ErCo6Ni6B6 (R-3m)

The starting structure is that of TbCo12B6 (R-3m), with Tb replaced by Er, and the Co on one of its sites replaced by Ni.

VASP relaxed the atoms and the lattice in PBE, with PBE PAW potentials (B, Co, Ni_pv, Er_3), a 520 eV cutoff, Gaussian smearing of 0.1 eV and 5×5×5 k-points along the computed cell's own vectors. The spins are collinear and spin–orbit coupling is left out, so no moment has an orbital part. An atom's moment is the part within a sphere round it, so the atoms' moments needn't add up to the cell's.

Computing times, on virtual CPUs of a shared server
Method | k-points | Work | Runs | Total CPU time
PBE (VASP) | 5×5×5 | 1 cell of 19 atoms, relaxed | 4 | 3.4 h
A total includes any relaxation, mostly from another method's geometry, and further runs for band edges, spin states, other properties or references, whose cells and meshes can differ.

The 4f electrons of Er are frozen in the core, as in Er³⁺, so no computed moment includes theirs. By Hund's rules the free ion has 9 μB, from spin and orbit together, and a crystal's field can lower that. The PBE formation energy is against the pure elements, each relaxed by the same method, and has no fitted corrections. In a test on known compounds, such values lay typically 0.05 eV per atom from measured enthalpies, and over 0.18 in one case of ten. It doesn't show whether the crystal is stable against other compounds.

The crystal is trigonal, R-3m (No. 166, hexagonal axes), with a = 9.410 Å, c = 7.343 Å. These and the sites are of the conventional cell, and the computed one has 19 atoms.

Element | Site | Position | Spin moment in PBE, without the 4f electrons of Er (μB)
B | 18h | 0.1845, 0.3691, 0.0449 | −0.01
Co | 18g | 0, 0.3670, 1/2 | 0.13
Ni | 18h | 0.0888, 0.1777, 0.3633 | 0.04
Er | 3a | 0, 0, 0 | −0.01

Property | Method and value
Net spin moment of the 19-atom cell, without the 4f electrons of Er | PBE gives 0.92 μB
Formation energy | PBE gives −0.378 eV/atom
Volume | PBE gives 9.88 Å³ per atom

In PBE the state given has parallel spins, and no gap or one of under 0.1 eV. Its spins started with sizes of 2.5 μB on Co and 1.5 μB on Ni. The crystal was first relaxed from a start with parallel spins, and two other patterns of signs were then tried at that geometry. Both ended with much the same moments as the first. An order that wasn't tried may lie lower. The relaxation kept the symmetry of the atoms and their starting spins. Any distortions of under 0.02 Å were then averaged out.